Relaxed structures from a DFT study of interstitial Mn in Si2ON2 (Cmc21)

They can include metastable forms and reference structures, such as a clean host or a free molecule. Learned potentials proposed many of the starting structures, and made any amorphous part.

A periodic cell (MnN32O16Si32, charge +2, atomic moments summing to 4.7 μB), relaxed in r2SCAN:
81
Lattice="8.8846 -5.5009 0 -8.8846 -5.5009 0 0 -5.5009 -9.712" pbc="T T T"
O 0.003 -15.142 -9.542
Mn 0.003 -12.964 -9.539
O 0.003 -9.889 -9.463
O -4.477 -12.559 -9.443
O 4.483 -12.557 -9.445
N -2.487 -14.42 -8.953
N 2.493 -14.42 -8.954
N -7.004 -11.682 -8.964
N -1.867 -11.748 -9.011
N 1.871 -11.748 -9.011
N 7.01 -11.682 -8.964
N -2.494 -8.939 -8.96
N 2.499 -8.939 -8.96
Si -1.601 -11.838 -7.27
Si 1.606 -11.838 -7.27
Si -5.997 -9.091 -7.27
Si -2.857 -9.073 -7.281
Si 2.862 -9.073 -7.282
Si 6.001 -9.091 -7.27
Si -1.558 -6.325 -7.27
Si 1.563 -6.326 -7.27
O 0.002 -12.255 -7.233
O -4.426 -9.425 -7.058
O 4.43 -9.426 -7.06
O 0.003 -6.653 -6.996
N -2.523 -13.068 -6.533
N 2.528 -13.068 -6.532
N -6.941 -10.315 -6.527
N -1.914 -10.324 -6.547
N 1.919 -10.323 -6.547
N 6.946 -10.315 -6.526
N -2.496 -7.565 -6.535
N 2.502 -7.565 -6.535
Si -1.567 -10.178 -4.857
Si 1.572 -10.178 -4.857
Si -2.852 -7.421 -4.858
Si 2.857 -7.42 -4.857
Si -1.561 -4.66 -4.852
Si 1.566 -4.66 -4.852
Si -5.984 -7.419 -4.849
Si 5.989 -7.42 -4.849
O 0.003 -9.854 -4.609
O -4.417 -7.076 -4.596
O 4.422 -7.076 -4.596
O 0.003 -4.308 -4.602
N -1.944 -11.691 -4.115
N 1.949 -11.69 -4.114
N -6.36 -8.938 -4.11
N -2.498 -8.939 -4.112
N 2.502 -8.939 -4.113
N 6.365 -8.938 -4.11
N -1.886 -6.197 -4.101
N 1.891 -6.197 -4.1
Si -2.875 -9.098 -2.449
Si 2.879 -9.098 -2.449
Si -7.314 -6.339 -2.445
Si -1.586 -6.326 -2.427
Si 1.59 -6.326 -2.427
Si 7.319 -6.339 -2.445
Si -2.876 -3.573 -2.438
Si 2.881 -3.573 -2.438
O 0.002 -12.152 -2.182
O -4.439 -9.402 -2.159
O 4.444 -9.401 -2.16
O 0.002 -6.685 -1.989
N -1.944 -10.328 -1.684
N 1.949 -10.328 -1.685
N -6.391 -7.572 -1.675
N -2.488 -7.587 -1.67
N 2.493 -7.587 -1.669
N 6.396 -7.572 -1.676
N -1.944 -4.818 -1.684
N 1.948 -4.818 -1.684
Si -2.942 -7.437 -0.02
Si 2.947 -7.437 -0.02
Si -7.283 -4.675 -0.022
Si -1.575 -4.651 -0.022
Si 1.58 -4.651 -0.022
Si 7.288 -4.675 -0.021
Si -2.829 -1.916 -0.005
Si 2.834 -1.916 -0.004

A periodic cell (MnN32O16Si32, charge -5), relaxed in r2SCAN:
81
Lattice="8.8846 -5.5009 0 -8.8846 -5.5009 0 0 -5.5009 -9.712" pbc="T T T"
Si 2.859 -13.018 -9.703
Si 1.625 -10.191 -9.703
Si 2.765 -7.334 -9.711
O 4.459 -12.689 -9.501
O -4.496 -12.562 -9.543
O 0.028 -9.955 -9.513
N -2.553 -14.404 -9.007
N -1.979 -11.67 -8.984
N 6.961 -11.642 -9.026
N -2.426 -8.904 -8.991
N 2.488 -8.911 -8.962
N 2.441 -14.434 -8.855
N -7.037 -11.686 -8.909
N 2.012 -11.695 -8.945
Si -7.817 -10.1 -8.904
O -0.064 -7.615 -7.584
Si -1.566 -11.815 -7.323
Si 1.618 -11.841 -7.283
Si 6.009 -9.093 -7.309
Si -2.764 -8.981 -7.307
Si 2.819 -9.027 -7.281
Si 1.2 -6.499 -7.27
Si -1.225 -6.352 -7.341
Si -5.947 -9.098 -7.212
O 0.017 -12.167 -7.106
O -4.333 -9.309 -7.093
O 4.407 -9.321 -7.062
Mn 0.126 -4.69 -6.735
N -2.492 -13.042 -6.585
N -1.89 -10.291 -6.573
N 6.869 -10.308 -6.553
N -2.437 -7.489 -6.552
N 2.539 -13.046 -6.512
N 1.943 -10.322 -6.54
N 2.408 -7.575 -6.502
N -6.683 -10.335 -6.377
Si 1.601 -10.165 -4.852
Si -1.563 -10.136 -4.892
Si 6.058 -7.454 -4.899
Si 2.861 -7.396 -4.874
Si -2.849 -7.344 -4.911
Si -1.173 -4.667 -4.871
Si -6.047 -7.457 -4.831
Si 1.297 -4.707 -4.813
O 4.474 -7.138 -4.678
O 0.011 -9.824 -4.631
O -4.449 -7.125 -4.609
N -1.961 -11.646 -4.16
N -2.498 -8.898 -4.154
N 6.549 -8.904 -4.151
N 1.903 -11.702 -4.148
N -6.498 -8.918 -4.082
N 2.535 -8.928 -4.132
N -1.916 -6.161 -4.123
N 1.967 -6.209 -4.056
O 0.026 -4.538 -3.601
Si -2.927 -9.024 -2.493
Si -1.51 -6.292 -2.477
Si 7.286 -6.282 -2.476
Si -2.782 -3.557 -2.512
Si 2.897 -9.126 -2.435
Si 1.576 -6.354 -2.414
Si -7.298 -6.245 -2.42
Si 2.769 -3.555 -2.445
O -0.025 -12.027 -2.257
O -4.506 -9.277 -2.271
O 4.524 -9.298 -2.313
O 0.012 -6.746 -2.075
N 2.128 -10.374 -1.752
N -2.135 -10.329 -1.736
N -6.512 -7.59 -1.655
N 2.514 -7.599 -1.664
N 6.44 -7.562 -1.708
N -2.508 -7.534 -1.718
N -1.964 -4.823 -1.673
N 2.018 -4.868 -1.632
O -0.066 -9.698 -0.335
Si -2.922 -7.398 -0.053
Si 7.269 -4.637 -0.08
Si -1.56 -4.669 -0.031
Si -2.823 -1.895 -0.031

A periodic cell (MnN32O16Si32, charge -5, atomic moments summing to 1.5 μB), relaxed in r2SCAN:
81
Lattice="8.8846 -5.5009 0 -8.8846 -5.5009 0 0 -5.5009 -9.712" pbc="T T T"
Si 7.268 -10.197 -9.702
Si -2.847 -7.486 -9.703
Si -2.894 -12.94 -9.617
O -0.016 -15.446 -9.513
O -4.511 -12.71 -9.483
O 4.448 -12.689 -9.474
Mn -0.128 -11.771 -9.201
N 2.485 -14.474 -9.014
N -6.949 -11.722 -8.993
N 1.964 -11.688 -8.984
N 6.917 -11.708 -8.958
N 2.445 -9.013 -8.983
N 6.335 -9.005 -8.933
N -2.384 -8.94 -8.948
N -2.145 -11.729 -8.758
Si 1.147 -11.869 -7.282
Si 2.836 -9.183 -7.336
Si -6.042 -9.063 -7.335
Si -2.833 -9.15 -7.317
Si 6.032 -9.092 -7.254
Si -1.598 -6.37 -7.278
Si 1.578 -6.378 -7.323
Si -1.308 -11.873 -7.199
O -4.454 -9.389 -7.133
O 0 -6.684 -7.075
O 4.433 -9.422 -7.031
N 2.359 -13.107 -6.588
N -6.909 -10.368 -6.588
N 6.97 -10.341 -6.564
N -2.509 -7.623 -6.556
N 2.497 -7.626 -6.578
N -2.413 -13.132 -6.494
N 1.895 -10.362 -6.545
N -1.958 -10.341 -6.476
O -0.032 -12.064 -6.018
Si 1.516 -10.224 -4.894
Si -6.08 -7.45 -4.948
Si 2.917 -7.491 -4.919
Si 6.097 -7.478 -4.859
Si -2.873 -7.407 -4.862
Si 1.602 -4.719 -4.91
Si -1.584 -10.18 -4.833
Si -1.582 -4.783 -4.841
O -4.5 -7.209 -4.746
O 4.493 -7.244 -4.676
O 0.028 -4.468 -4.688
O -0.016 -9.806 -4.501
N -2.078 -6.175 -4.175
N 2.124 -6.181 -4.17
N -2.026 -11.667 -4.054
N 1.982 -11.693 -4.101
N 2.489 -8.973 -4.137
N -6.423 -8.946 -4.143
N -2.511 -8.934 -4.085
N 6.495 -8.946 -4.081
O 0.078 -6.798 -2.715
Si 2.904 -9.108 -2.47
Si 1.628 -6.36 -2.516
Si -7.315 -6.348 -2.457
Si 2.845 -3.608 -2.468
Si -2.854 -9.005 -2.409
Si 7.265 -6.333 -2.414
Si -2.788 -3.675 -2.428
O 4.478 -9.45 -2.257
O -0.02 -12.075 -2.249
O -4.448 -9.353 -2.218
N 1.944 -4.859 -1.754
N -1.998 -10.327 -1.657
N 1.969 -10.343 -1.698
N -6.414 -7.597 -1.707
N 2.546 -7.598 -1.716
N 6.377 -7.602 -1.675
N -2.469 -7.577 -1.575
Si -1.096 -6.418 -1.608
N -1.856 -4.816 -1.639
O 0.112 -3.295 -0.419
Si 1.237 -4.596 -0.093
Si -1.124 -4.408 -0.072
Si 2.842 -7.414 -0.011
Si -7.317 -4.71 -0.033
Si 2.809 -2.02 -0.017

A periodic cell (MnN32O16Si32, charge -4, atomic moments summing to 0.6 μB), relaxed in r2SCAN:
81
Lattice="8.8846 -5.5009 0 -8.8846 -5.5009 0 0 -5.5009 -9.712" pbc="T T T"
Si -7.307 -10.162 -9.71
Si 7.31 -10.162 -9.709
O 0.002 -15.211 -9.581
O -4.476 -12.595 -9.512
O 4.479 -12.595 -9.514
O 0.002 -9.947 -9.527
N -2.528 -14.421 -8.975
N 2.531 -14.421 -8.975
N -6.997 -11.671 -8.999
N -1.987 -11.677 -8.957
N 1.99 -11.678 -8.957
N 7 -11.671 -8.999
N -2.461 -8.914 -8.971
N 2.464 -8.914 -8.971
O 0.001 -7.602 -7.604
Si -1.59 -11.827 -7.296
Si 1.592 -11.827 -7.296
Si -5.98 -9.109 -7.278
Si 5.982 -9.108 -7.278
Si -2.789 -9 -7.284
Si 2.792 -9.001 -7.284
Si -1.197 -6.39 -7.298
Si 1.199 -6.39 -7.298
O 0.001 -12.137 -7.11
O -4.369 -9.304 -7.079
O 4.372 -9.303 -7.076
N -2.507 -13.056 -6.555
N 2.51 -13.056 -6.555
Mn 0.002 -4.624 -6.643
N -6.79 -10.354 -6.538
N 6.792 -10.354 -6.539
N -1.929 -10.311 -6.542
N 1.932 -10.312 -6.543
N -2.401 -7.53 -6.529
N 2.403 -7.529 -6.53
Si -1.581 -10.157 -4.87
Si 1.585 -10.157 -4.87
Si -6.038 -7.471 -4.872
Si 6.04 -7.47 -4.872
Si -2.84 -7.362 -4.897
Si 2.843 -7.362 -4.898
Si -1.221 -4.675 -4.837
Si 1.222 -4.675 -4.837
O 0.002 -9.872 -4.608
O -4.45 -7.157 -4.647
O 4.453 -7.153 -4.649
N -1.971 -11.664 -4.119
N 1.974 -11.665 -4.119
N -6.495 -8.926 -4.11
N -2.482 -8.908 -4.123
N 2.487 -8.908 -4.124
N 6.496 -8.926 -4.111
N -1.957 -6.165 -4.09
N 1.958 -6.168 -4.09
O 0.001 -4.594 -3.554
Si -2.876 -9.037 -2.458
Si 2.878 -9.037 -2.457
Si -1.523 -6.289 -2.459
Si 1.524 -6.289 -2.459
Si -2.822 -3.572 -2.478
Si 2.824 -3.572 -2.477
Si -7.295 -6.301 -2.447
Si 7.298 -6.301 -2.447
O -4.459 -9.348 -2.253
O 4.462 -9.348 -2.252
O 0.001 -12.076 -2.228
O 0.001 -6.758 -2.054
N -1.98 -10.297 -1.691
N 1.982 -10.298 -1.691
N -6.416 -7.565 -1.689
N 6.418 -7.565 -1.69
N -2.497 -7.544 -1.687
N 2.499 -7.545 -1.688
N -2.006 -4.834 -1.645
N 2.008 -4.835 -1.645
Si -2.896 -7.419 -0.024
Si 2.898 -7.42 -0.024
Si -1.589 -4.677 -0.009
Si 1.593 -4.678 -0.009
Si -2.808 -1.891 -0.003
Si 2.811 -1.891 -0.003

A periodic cell (MnN32O16Si32, charge -4, atomic moments summing to 2.3 μB), relaxed in r2SCAN:
81
Lattice="8.8846 -5.5009 0 -8.8846 -5.5009 0 0 -5.5009 -9.712" pbc="T T T"
Si -1.591 -10.182 -9.709
Si 1.594 -10.183 -9.709
O -4.48 -12.595 -9.51
O 4.483 -12.595 -9.512
O 0.002 -9.947 -9.518
N -2.524 -14.432 -8.983
N 2.528 -14.432 -8.983
N -7.006 -11.664 -9.004
N -1.987 -11.684 -8.951
N 1.991 -11.685 -8.951
N 7.009 -11.663 -9.006
N -2.469 -8.916 -8.962
N 2.473 -8.916 -8.962
O -0.001 -7.577 -7.641
Si -1.592 -11.827 -7.288
Si 1.595 -11.828 -7.288
Si -6.019 -9.126 -7.284
Si 6.022 -9.126 -7.284
Si -2.821 -9.006 -7.278
Si 2.822 -9.005 -7.277
Si -1.197 -6.386 -7.32
Si 1.197 -6.386 -7.319
O 0.002 -12.058 -7.076
O -4.403 -9.316 -7.071
O 4.406 -9.309 -7.065
N -2.494 -13.074 -6.552
N 2.499 -13.073 -6.552
Mn 0.002 -4.479 -6.625
N -6.844 -10.38 -6.541
N 6.847 -10.382 -6.543
N -1.966 -10.317 -6.537
N 1.969 -10.317 -6.537
N -2.401 -7.531 -6.533
N 2.399 -7.532 -6.533
Si -1.587 -10.162 -4.874
Si 1.59 -10.162 -4.874
Si -6.032 -7.474 -4.874
Si 6.034 -7.474 -4.874
Si -2.829 -7.358 -4.896
Si 2.832 -7.358 -4.896
Si -1.202 -4.657 -4.781
Si 1.205 -4.657 -4.78
O -4.443 -7.154 -4.654
O 4.446 -7.152 -4.657
O 0.002 -9.881 -4.631
N -1.977 -11.67 -4.124
N 1.98 -11.671 -4.124
N -6.487 -8.929 -4.105
N -2.477 -8.905 -4.124
N 2.482 -8.905 -4.124
N 6.488 -8.93 -4.106
N -1.945 -6.163 -4.079
N 1.948 -6.164 -4.078
O 0.002 -4.555 -3.487
Si -2.885 -9.041 -2.462
Si 2.887 -9.042 -2.462
Si -7.291 -6.303 -2.453
Si 7.293 -6.303 -2.453
Si -2.816 -3.576 -2.468
Si 2.818 -3.576 -2.467
Si -1.525 -6.299 -2.442
Si 1.528 -6.299 -2.442
O -4.468 -9.337 -2.259
O 4.47 -9.338 -2.258
O 0.001 -12.055 -2.24
O 0.001 -6.76 -2.044
N -2.028 -10.318 -1.702
N 2.03 -10.319 -1.702
N -6.432 -7.574 -1.682
N -2.5 -7.553 -1.683
N 2.502 -7.554 -1.683
N 6.434 -7.574 -1.683
N -2.013 -4.844 -1.633
N 2.016 -4.844 -1.632
O 0.001 -9.715 -0.08
Si -2.899 -7.426 -0.018
Si 2.901 -7.427 -0.019
Si -7.315 -4.658 -0.025
Si 7.317 -4.658 -0.026
Si -2.803 -1.891 -0.001
Si 2.806 -1.891 0

A periodic cell (MnN32O16Si32, charge +1, atomic moments summing to 3.8 μB), relaxed in r2SCAN:
81
Lattice="8.8846 -5.5009 0 -8.8846 -5.5009 0 0 -5.5009 -9.712" pbc="T T T"
Si -7.298 -10.169 -9.707
Si 7.307 -10.168 -9.708
O 0.005 -15.319 -9.512
O -4.455 -12.593 -9.464
O 4.465 -12.592 -9.464
O 0.005 -9.857 -9.448
N -2.512 -14.438 -8.978
N 2.522 -14.439 -8.978
N -6.95 -11.689 -8.985
N -1.938 -11.696 -8.98
N 1.948 -11.697 -8.979
N 6.96 -11.689 -8.987
N -2.495 -8.947 -8.986
N 2.504 -8.947 -8.986
Si -1.567 -11.844 -7.305
Si 1.576 -11.845 -7.304
Si -6.003 -9.091 -7.299
Si -2.867 -9.09 -7.312
Si 2.876 -9.09 -7.312
Si 6.012 -9.091 -7.299
Si -1.565 -6.339 -7.306
Si 1.575 -6.339 -7.305
O 0.004 -12.164 -7.053
O -4.434 -9.419 -7.052
O 4.443 -9.42 -7.052
O 0.005 -6.668 -7.058
N -2.496 -13.082 -6.552
N -6.937 -10.33 -6.554
N -1.942 -10.33 -6.553
N 1.951 -10.331 -6.554
N 6.947 -10.329 -6.554
N -2.495 -7.579 -6.558
N 2.505 -7.58 -6.556
N 2.505 -13.082 -6.55
Si -1.597 -10.186 -4.884
Si 1.606 -10.187 -4.884
Si -6.006 -7.44 -4.881
Si -2.869 -7.42 -4.889
Si 2.879 -7.42 -4.888
Si 6.016 -7.44 -4.882
Si -1.564 -4.679 -4.882
Si 1.574 -4.68 -4.881
O 0.005 -9.811 -4.654
O -4.438 -7.106 -4.623
O 4.448 -7.107 -4.622
O 0.005 -4.355 -4.625
N -1.942 -11.693 -4.128
N 1.951 -11.694 -4.127
N -6.384 -8.945 -4.12
N -2.49 -8.929 -4.112
N 2.499 -8.929 -4.113
N 6.395 -8.944 -4.12
N -1.935 -6.193 -4.126
N 1.945 -6.193 -4.125
Mn 0.005 -9.292 -2.567
Si -1.574 -6.355 -2.456
Si 1.584 -6.356 -2.455
Si -7.301 -6.341 -2.46
Si 7.31 -6.34 -2.461
Si -2.91 -9.066 -2.446
Si 2.92 -9.068 -2.447
Si -2.839 -3.598 -2.447
Si 2.849 -3.598 -2.446
O 0.005 -6.854 -2.255
O 0.004 -12.142 -2.2
O -4.461 -9.453 -2.186
O 4.47 -9.455 -2.188
N -1.878 -10.275 -1.713
N 1.887 -10.276 -1.714
N -6.378 -7.572 -1.695
N -2.544 -7.557 -1.691
N 2.554 -7.559 -1.69
N 6.386 -7.571 -1.697
N -1.877 -4.83 -1.703
N 1.888 -4.831 -1.703
Si -2.887 -7.419 -0.008
Si 2.897 -7.42 -0.007
Si -1.558 -4.685 -0.013
Si 1.568 -4.686 -0.013
Si -2.856 -1.933 -0.017
Si 2.866 -1.933 -0.016

A periodic cell (MnN32O16Si32, atomic moments summing to 3.1 μB), relaxed in r2SCAN:
81
Lattice="8.8846 -5.5009 0 -8.8846 -5.5009 0 0 -5.5009 -9.712" pbc="T T T"
Si -2.889 -12.924 -9.705
Si 2.883 -12.924 -9.708
Si -7.309 -10.175 -9.661
Si 7.3 -10.176 -9.661
O -4.457 -12.602 -9.457
O 4.45 -12.602 -9.457
O -0.004 -15.346 -9.41
O -0.004 -9.876 -9.446
N -1.955 -11.69 -8.96
N 1.948 -11.691 -8.962
N -2.494 -8.931 -8.972
N 2.487 -8.93 -8.973
N -2.516 -14.435 -8.947
N 2.51 -14.435 -8.948
N -6.94 -11.691 -8.95
N 6.933 -11.692 -8.949
Si -1.58 -11.852 -7.288
Si 1.572 -11.852 -7.291
Si -6.004 -9.096 -7.278
Si -2.865 -9.09 -7.3
Si 2.858 -9.089 -7.301
Si 5.997 -9.096 -7.278
Si -1.58 -6.348 -7.278
Si 1.57 -6.346 -7.279
O -0.004 -12.181 -7.054
O -4.434 -9.428 -7.044
O 4.426 -9.424 -7.043
O -0.005 -6.662 -7.038
N -2.514 -13.091 -6.537
N 2.507 -13.089 -6.538
N -6.936 -10.338 -6.528
N -1.953 -10.339 -6.542
N 1.947 -10.339 -6.545
N 6.925 -10.339 -6.527
N -2.494 -7.594 -6.521
N 2.483 -7.592 -6.524
Si -1.592 -10.217 -4.865
Si 1.591 -10.214 -4.871
Si -6.006 -7.457 -4.864
Si 5.996 -7.459 -4.864
Si 2.855 -7.447 -4.853
Si -1.58 -4.693 -4.854
Si 1.569 -4.69 -4.854
Si -2.862 -7.449 -4.85
O 0 -9.761 -4.698
O -4.434 -7.13 -4.604
O 4.426 -7.121 -4.61
O -0.006 -4.363 -4.617
N -1.928 -11.738 -4.147
N 1.921 -11.731 -4.144
N -6.376 -8.962 -4.106
N -2.494 -8.966 -4.079
N 2.492 -8.964 -4.084
N 6.361 -8.967 -4.107
N -1.936 -6.209 -4.098
N 1.927 -6.208 -4.101
Mn -0.012 -9.716 -2.607
Si -7.475 -6.337 -2.481
Si 7.467 -6.336 -2.485
Si -2.895 -9.09 -2.405
Si 2.886 -9.089 -2.408
Si -1.581 -6.332 -2.421
Si 1.574 -6.331 -2.423
Si -2.866 -3.558 -2.421
Si 2.855 -3.557 -2.422
O -4.457 -9.434 -2.154
O -0.003 -6.704 -2.179
O 4.446 -9.439 -2.149
O -0.004 -1.606 -2.042
N -2.516 -7.572 -1.669
N 2.509 -7.571 -1.671
N -6.364 -7.521 -1.711
N 6.356 -7.523 -1.711
N -1.931 -4.814 -1.679
N 1.923 -4.814 -1.677
N -1.882 -10.295 -1.646
N 1.872 -10.294 -1.649
Si -1.574 -4.678 -0.002
Si 1.566 -4.678 -0.001
Si -2.864 -1.919 -0.035
Si 2.857 -1.918 -0.035

A periodic cell (MnN32O16Si32, charge -1, atomic moments summing to 2.1 μB), relaxed in r2SCAN:
81
Lattice="8.8846 -5.5009 0 -8.8846 -5.5009 0 0 -5.5009 -9.712" pbc="T T T"
O -4.427 -12.63 -9.485
O 4.418 -12.631 -9.484
O -0.003 -9.868 -9.481
O -0.004 -15.306 -9.337
N -2.494 -14.463 -8.973
N 2.485 -14.465 -8.974
N -1.932 -11.707 -8.973
N 1.922 -11.709 -8.972
N -2.503 -8.944 -8.965
N 2.497 -8.946 -8.966
N -6.875 -11.678 -8.925
N 6.865 -11.675 -8.924
Si -1.586 -11.845 -7.296
Si 1.577 -11.848 -7.295
Si -6.025 -9.106 -7.309
Si -2.88 -9.086 -7.302
Si 2.87 -9.088 -7.301
Si 6.015 -9.103 -7.307
Si -1.585 -6.34 -7.288
Si 1.576 -6.342 -7.288
O -4.45 -9.422 -7.052
O 4.44 -9.421 -7.05
O -0.005 -6.662 -7.063
O -0.005 -12.171 -6.979
N -2.513 -13.091 -6.551
N -1.956 -10.327 -6.564
N 1.947 -10.33 -6.565
N 2.503 -13.094 -6.55
N -6.944 -10.335 -6.522
N 6.936 -10.333 -6.522
N -2.496 -7.589 -6.524
N 2.486 -7.591 -6.524
Si -1.591 -10.177 -4.886
Si 1.584 -10.179 -4.886
Si -6.005 -7.43 -4.868
Si -2.868 -7.443 -4.853
Si 2.859 -7.444 -4.853
Si 5.996 -7.429 -4.868
Si -1.586 -4.681 -4.855
Si 1.578 -4.683 -4.854
O -0.003 -9.807 -4.71
O -4.436 -7.092 -4.618
O 4.427 -7.091 -4.619
O -0.004 -4.32 -4.612
N -1.921 -11.708 -4.169
N 1.912 -11.709 -4.168
Mn -0.005 -12.398 -4.078
N -2.51 -8.958 -4.108
N 2.505 -8.96 -4.108
N -6.375 -8.945 -4.11
N 6.367 -8.945 -4.109
N -1.934 -6.199 -4.107
N 1.923 -6.203 -4.107
Si -2.841 -9.147 -2.422
Si 2.833 -9.148 -2.421
Si -1.582 -6.347 -2.428
Si 1.573 -6.348 -2.428
Si -2.882 -3.565 -2.421
Si 2.873 -3.568 -2.422
Si -7.646 -6.453 -2.272
Si 7.637 -6.451 -2.271
O -4.435 -9.415 -2.188
O 4.426 -9.413 -2.186
O -0.005 -6.647 -2.185
N -1.886 -10.359 -1.688
N 1.879 -10.362 -1.688
N -6.409 -7.586 -1.666
N -2.484 -7.605 -1.687
N 2.473 -7.607 -1.686
N 6.401 -7.583 -1.665
N -1.967 -4.838 -1.681
N 1.959 -4.84 -1.681
O -0.005 -1.068 -1.088
Si -2.857 -7.459 -0.017
Si 2.848 -7.461 -0.016
Si -7.356 -4.715 -0.013
Si -1.579 -4.682 -0.012
Si 1.572 -4.684 -0.012
Si 7.347 -4.712 -0.013
Si -2.882 -1.926 -0.012
Si 2.874 -1.928 -0.013

A periodic cell (MnN32O16Si32, charge -1, atomic moments summing to 3.7 μB), relaxed in r2SCAN:
81
Lattice="8.8846 -5.5009 0 -8.8846 -5.5009 0 0 -5.5009 -9.712" pbc="T T T"
O -4.419 -12.627 -9.468
O 4.411 -12.628 -9.469
O -0.004 -9.855 -9.497
O -0.004 -15.28 -9.327
N -2.493 -14.463 -8.983
N 2.485 -14.463 -8.982
N -1.928 -11.7 -8.979
N 1.92 -11.701 -8.978
N -2.502 -8.939 -8.963
N 2.494 -8.939 -8.963
N -6.87 -11.669 -8.926
N 6.861 -11.669 -8.926
Si -1.582 -11.844 -7.3
Si 1.572 -11.844 -7.3
Si -6.014 -9.093 -7.317
Si -2.867 -9.087 -7.297
Si 2.858 -9.088 -7.296
Si 6.005 -9.093 -7.317
Si -1.587 -6.33 -7.291
Si 1.578 -6.33 -7.292
O -4.441 -9.42 -7.052
O 4.432 -9.421 -7.052
O -0.005 -6.638 -7.065
O -0.005 -12.192 -7.013
N -2.528 -13.081 -6.557
N 2.518 -13.08 -6.556
N -1.933 -10.323 -6.565
N 1.924 -10.323 -6.565
N -6.941 -10.321 -6.526
N 6.932 -10.321 -6.526
N -2.488 -7.584 -6.528
N 2.479 -7.584 -6.528
Si -1.579 -10.198 -4.877
Si 1.57 -10.198 -4.876
Si -5.991 -7.4 -4.872
Si -2.848 -7.442 -4.857
Si 2.839 -7.443 -4.857
Si 5.982 -7.4 -4.872
Si -1.6 -4.668 -4.862
Si 1.592 -4.668 -4.862
O -0.004 -9.843 -4.655
O -4.415 -7.093 -4.613
O 4.406 -7.094 -4.613
O -0.004 -4.222 -4.621
N -1.932 -11.704 -4.168
N 1.922 -11.704 -4.168
N -2.492 -8.953 -4.114
N 2.483 -8.952 -4.114
N -6.376 -8.926 -4.108
N 6.368 -8.927 -4.109
N -1.907 -6.189 -4.113
N 1.899 -6.189 -4.112
Mn -0.005 -12.982 -3.976
Si -2.831 -9.142 -2.433
Si 2.822 -9.143 -2.433
Si -1.581 -6.337 -2.425
Si 1.572 -6.337 -2.425
Si -2.896 -3.559 -2.421
Si 2.888 -3.56 -2.42
Si -7.63 -6.471 -2.27
Si 7.622 -6.47 -2.269
O -4.424 -9.418 -2.2
O 4.415 -9.416 -2.2
O -0.005 -6.629 -2.169
N -1.874 -10.356 -1.702
N 1.867 -10.358 -1.702
N -6.383 -7.579 -1.655
N -2.485 -7.599 -1.693
N 2.475 -7.599 -1.693
N 6.376 -7.579 -1.655
N -1.973 -4.827 -1.685
N 1.964 -4.828 -1.685
O -0.004 -1.001 -1.067
Si -2.852 -7.455 -0.018
Si 2.843 -7.455 -0.018
Si -7.367 -4.713 -0.021
Si -1.58 -4.675 -0.014
Si 1.572 -4.675 -0.014
Si 7.358 -4.713 -0.022
Si -2.892 -1.922 -0.002
Si 2.884 -1.922 -0.002

A periodic cell (MnN32O16Si32, charge -2, atomic moments summing to 1.2 μB), relaxed in r2SCAN:
81
Lattice="8.8846 -5.5009 0 -8.8846 -5.5009 0 0 -5.5009 -9.712" pbc="T T T"
Si -2.864 -12.957 -9.708
Si 2.846 -7.445 -9.701
O -0.021 -15.367 -9.504
O 4.43 -12.662 -9.535
O -0.008 -9.854 -9.503
O -4.449 -12.568 -9.396
N -2.535 -14.472 -9.008
N 2.473 -14.441 -8.964
N -6.961 -11.69 -8.955
N -1.928 -11.705 -8.971
N 1.934 -11.689 -8.973
N 6.934 -11.708 -8.98
N -2.511 -8.957 -8.974
N 2.511 -8.954 -8.992
O 4.436 -10.387 -7.588
Si 3.207 -9.241 -7.359
Si 5.681 -9.239 -7.364
Si -1.556 -11.857 -7.279
Si 1.61 -11.786 -7.285
Si -6.04 -9.077 -7.294
Si -2.878 -9.093 -7.302
Si -1.624 -6.304 -7.291
Si 1.543 -6.339 -7.265
O -4.461 -9.441 -7.065
O 0.032 -12.114 -7.035
O -0.044 -6.622 -7.035
Mn 4.447 -7.408 -6.904
N -1.948 -10.32 -6.557
N 6.861 -10.308 -6.552
N -2.523 -7.583 -6.551
N -2.473 -13.077 -6.536
N 2.507 -13.064 -6.543
N -6.981 -10.295 -6.547
N 2.001 -10.287 -6.544
N 2.482 -7.537 -6.512
Si -1.578 -10.214 -4.877
Si 1.599 -10.133 -4.896
Si -6.031 -7.421 -4.868
Si -2.874 -7.435 -4.876
Si 5.734 -7.428 -4.862
Si 1.537 -4.692 -4.866
Si -1.635 -4.642 -4.899
Si 3.089 -7.412 -4.836
O 0.001 -9.878 -4.644
O -4.451 -7.147 -4.605
O -0.044 -4.364 -4.636
N -2.002 -11.706 -4.149
N 1.959 -11.663 -4.121
N -6.44 -8.922 -4.111
N -2.483 -8.941 -4.119
N 2.514 -8.925 -4.105
N 6.316 -8.942 -4.119
N -1.976 -6.178 -4.129
N 1.96 -6.182 -4.133
O 4.415 -7.077 -3.837
Si -2.878 -9.091 -2.45
Si 7.282 -6.35 -2.492
Si -7.318 -6.317 -2.456
Si -1.598 -6.326 -2.46
Si 1.568 -6.333 -2.477
Si -2.905 -3.577 -2.452
Si 2.863 -9.067 -2.442
Si 2.845 -3.578 -2.444
O -0.011 -12.147 -2.25
O -4.46 -9.39 -2.225
O -0.02 -6.643 -2.237
O 4.421 -9.419 -2.115
N -1.964 -10.344 -1.706
N 1.935 -10.322 -1.683
N -6.391 -7.559 -1.681
N -2.52 -7.572 -1.69
N 2.431 -7.584 -1.669
N 6.424 -7.599 -1.677
N -1.972 -4.829 -1.691
N 1.929 -4.825 -1.695
Si 2.843 -7.431 -0.019
Si -7.329 -4.684 -0.012
Si -1.581 -4.693 -0.022
Si 1.576 -4.673 -0.013
Si 7.282 -4.692 -0.025
Si -2.871 -1.944 -0.024
